Relaxed structures: Pb4SnSeTe4

A uniaxial stress strained Pb4SnSeTe4 along [001]. Positive strain is tensile. Indices refer to the conventional cell of the ordered crystal (Imm2). The atoms and the rest of the lattice relaxed, so that the only stress is the imposed one.

Pb4SnSeTe4 (Imm2), -1.2% uniaxial strain along [001], relaxed in PBE (VASP):
{"group": "Imm2", "cell": {"a": 4.594, "b": 6.478, "c": 22.67}, "sites": [["Pb", "2b", 0, 0.5, 0.0006], ["Pb", "2b", 0, 0.5, 0.2032], ["Pb", "2b", 0, 0.5, 0.4098], ["Pb", "2b", 0, 0.5, 0.7969], ["Se", "2a", 0, 0, 0.0021], ["Sn", "2b", 0, 0.5, 0.594], ["Te", "2a", 0, 0, 0.1922], ["Te", "2a", 0, 0, 0.3977], ["Te", "2a", 0, 0, 0.5996], ["Te", "2a", 0, 0, 0.804]]}

Pb4SnSeTe4 (Imm2), +1.2% uniaxial strain along [001], relaxed in PBE (VASP):
{"group": "Imm2", "cell": {"a": 4.548, "b": 6.473, "c": 23.221}, "sites": [["Pb", "2b", 0, 0.5, 0.0024], ["Pb", "2b", 0, 0.5, 0.205], ["Pb", "2b", 0, 0.5, 0.4124], ["Pb", "2b", 0, 0.5, 0.7998], ["Se", "2a", 0, 0, 0.9992], ["Sn", "2b", 0, 0.5, 0.5971], ["Te", "2a", 0, 0, 0.19], ["Te", "2a", 0, 0, 0.3957], ["Te", "2a", 0, 0, 0.5973], ["Te", "2a", 0, 0, 0.8011]]}

Pb4SnSeTe4 (Imm2), +2.4% uniaxial strain along [001], relaxed in PBE (VASP):
{"group": "Imm2", "cell": {"a": 4.528, "b": 6.47, "c": 23.496}, "sites": [["Pb", "2b", 0, 0.5, 0.0031], ["Pb", "2b", 0, 0.5, 0.2055], ["Pb", "2b", 0, 0.5, 0.4133], ["Pb", "2b", 0, 0.5, 0.8011], ["Se", "2a", 0, 0, 0.9981], ["Sn", "2b", 0, 0.5, 0.5983], ["Te", "2a", 0, 0, 0.1892], ["Te", "2a", 0, 0, 0.3951], ["Te", "2a", 0, 0, 0.5965], ["Te", "2a", 0, 0, 0.7998]]}

Pb4SnSeTe4 (Imm2), +2.4% uniaxial strain along [001], other dimensions held, relaxed in PBE (VASP):
{"group": "Imm2", "cell": {"a": 4.569, "b": 6.475, "c": 23.496}, "sites": [["Pb", "2b", 0, 0.5, 0.0034], ["Pb", "2b", 0, 0.5, 0.2058], ["Pb", "2b", 0, 0.5, 0.4138], ["Pb", "2b", 0, 0.5, 0.8016], ["Se", "2a", 0, 0, 0.9975], ["Sn", "2b", 0, 0.5, 0.5988], ["Te", "2a", 0, 0, 0.1889], ["Te", "2a", 0, 0, 0.3949], ["Te", "2a", 0, 0, 0.5961], ["Te", "2a", 0, 0, 0.7992]]}
